Relaxed structures: AcRuCoO6

Biaxial strain was applied to AcRuCoO6 in the (10-10) plane. Positive strain is tensile. The atoms and the rest of the lattice relaxed, so that the only stress is the imposed one.

AcRuCoO6 (P312), -1% biaxial strain in the (10-10) plane, spin-polarized, relaxed in r2SCAN (VASP):
{"group": "C2", "cell": {"a": 5.012, "b": 8.855, "c": 5.257, "beta": 90.0}, "sites": [["Ac", "2b", 0, 0.3337, 0.5], ["Co", "2a", 0, 0.9993, 0], ["O", "4c", 0.114, 0.8373, 0.2027], ["O", "4c", 0.1836, 0.1391, 0.2014], ["O", "4c", 0.1954, 0.5234, 0.2016], ["Ru", "2a", 0, 0.6675, 0]]}

AcRuCoO6 (P312), -1% biaxial strain in the (10-10) plane, spin-polarized, relaxed in PBEsol (VASP):
{"group": "C2", "cell": {"a": 5.005, "b": 8.844, "c": 5.173, "beta": 90.0}, "sites": [["Ac", "2b", 0, 0.3337, 0.5], ["Co", "2a", 0, 0.9993, 0], ["O", "4c", 0.1134, 0.8379, 0.2037], ["O", "4c", 0.1829, 0.1387, 0.2022], ["O", "4c", 0.1964, 0.5231, 0.2024], ["Ru", "2a", 0, 0.6676, 0]]}

AcRuCoO6 (P312), -2% biaxial strain in the (10-10) plane, spin-polarized, relaxed in r2SCAN (VASP):
{"group": "C2", "cell": {"a": 4.961, "b": 8.94, "c": 5.204, "beta": 90.0}, "sites": [["Ac", "2b", 0, 0.3341, 0.5], ["Co", "2a", 0, 0.9987, 0], ["O", "4c", 0.1106, 0.8373, 0.2052], ["O", "4c", 0.1815, 0.1384, 0.2024], ["O", "4c", 0.1932, 0.5238, 0.2028], ["Ru", "2a", 0, 0.6682, 0]]}

AcRuCoO6 (P312), -2% biaxial strain in the (10-10) plane, spin-polarized, relaxed in PBEsol (VASP):
{"group": "C2", "cell": {"a": 4.955, "b": 8.933, "c": 5.12, "beta": 90.0}, "sites": [["Ac", "2b", 0, 0.334, 0.5], ["Co", "2a", 0, 0.9986, 0], ["O", "4c", 0.1096, 0.8379, 0.2065], ["O", "4c", 0.1807, 0.138, 0.2033], ["O", "4c", 0.1942, 0.5235, 0.2036], ["Ru", "2a", 0, 0.6685, 0]]}

AcRuCoO6 (P312), -3% biaxial strain in the (10-10) plane, spin-polarized, relaxed in r2SCAN (VASP):
{"group": "C2", "cell": {"a": 4.911, "b": 9.027, "c": 5.151, "beta": 90.0}, "sites": [["Ac", "2b", 0, 0.3344, 0.5], ["Co", "2a", 0, 0.9981, 0], ["O", "4c", 0.1067, 0.8373, 0.2079], ["O", "4c", 0.1792, 0.1377, 0.2035], ["O", "4c", 0.1908, 0.5243, 0.2041], ["Ru", "2a", 0, 0.6689, 0]]}

AcRuCoO6 (P312), -3% biaxial strain in the (10-10) plane, spin-polarized, relaxed in PBEsol (VASP):
{"group": "C2", "cell": {"a": 4.904, "b": 9.023, "c": 5.068, "beta": 90.0}, "sites": [["Ac", "2b", 0, 0.3344, 0.5], ["Co", "2a", 0, 0.998, 0], ["O", "4c", 0.1051, 0.8379, 0.2095], ["O", "4c", 0.1787, 0.1372, 0.2044], ["O", "4c", 0.1919, 0.5239, 0.2049], ["Ru", "2a", 0, 0.6694, 0]]}

AcRuCoO6 (P312), -3% biaxial strain in the (10-10) plane, other dimensions held, spin-polarized, relaxed in r2SCAN (VASP):
{"group": "C2", "cell": {"a": 4.911, "b": 8.769, "c": 5.151, "beta": 90.0}, "sites": [["Ac", "2b", 0, 0.3337, 0.5], ["Co", "2a", 0, 0.9989, 0], ["O", "4c", 0.1101, 0.8377, 0.2085], ["O", "4c", 0.1821, 0.1379, 0.2061], ["O", "4c", 0.195, 0.524, 0.2063], ["Ru", "2a", 0, 0.668, 0]]}

AcRuCoO6 (P312), -3% biaxial strain in the (10-10) plane, other dimensions held, spin-polarized, relaxed in PBEsol (VASP):
{"group": "C2", "cell": {"a": 4.904, "b": 8.757, "c": 5.068, "beta": 90.0}, "sites": [["Ac", "2b", 0, 0.3337, 0.5], ["Co", "2a", 0, 0.9989, 0], ["O", "4c", 0.1084, 0.8384, 0.2104], ["O", "4c", 0.1817, 0.1372, 0.2075], ["O", "4c", 0.1965, 0.5241, 0.2077], ["Ru", "2a", 0, 0.6682, 0]]}
